Trigonal CaPb2AsBi from first principles

CaPb2AsBi was built from CaMg2SbBi (P3m1; itself made from CaMg2Bi2 by substitution) by replacing Sb by As, then replacing Mg by Pb.

Method
Structure relaxed by PBEsol in the program GPAW. Relaxed separately: the machine-learned potential PET-OMAD-S.

Computing times, on virtual CPUs of a shared server
Method | k-points | One run
PBEsol (GPAW) | 9×9×5 | 2.5 min on 2 CPUs
SCAN (VASP) | 9×9×5 | not given
PET-OMAD-S | n/a | 1.2 s on 1 CPU
One run is the wall time to compute the 5-atom cell from scratch, at fixed geometry with those k-points, plus any analysis of its bands, orbitals and charges, which differs between methods.

The density of states is a broadened average over interpolated bands, and can be 20% or more from the value at the Fermi level itself.

Properties
Property | PBEsol | PET-OMAD-S
Formation energy (eV/atom) | −0.259 | −0.265
Volume per atom (Å³) | 31.55 | 31.42
Bulk modulus (GPa) | n/a | 37
Density of states at E_F (states/eV per atom) | 0.35 | n/a

It has no band gap in PBEsol. Local-orbital LDA in the program CP2K has no result, as its relaxation didn't settle in 14 steps.

Stability
At 0 K, PET-OMAD-S finds no imaginary vibration in a supercell of 40 atoms.

Structure
The crystal is trigonal, P3m1 (No. 156), with a = 5.082 Å, c = 7.054 Å. Its sites are Pb 1c (2/3, 1/3, 0.321), 1b (1/3, 2/3, 0.634); Ca 1a (0, 0, 0.027); As 1b (1/3, 2/3, 0.217); Bi 1c (2/3, 1/3, 0.800).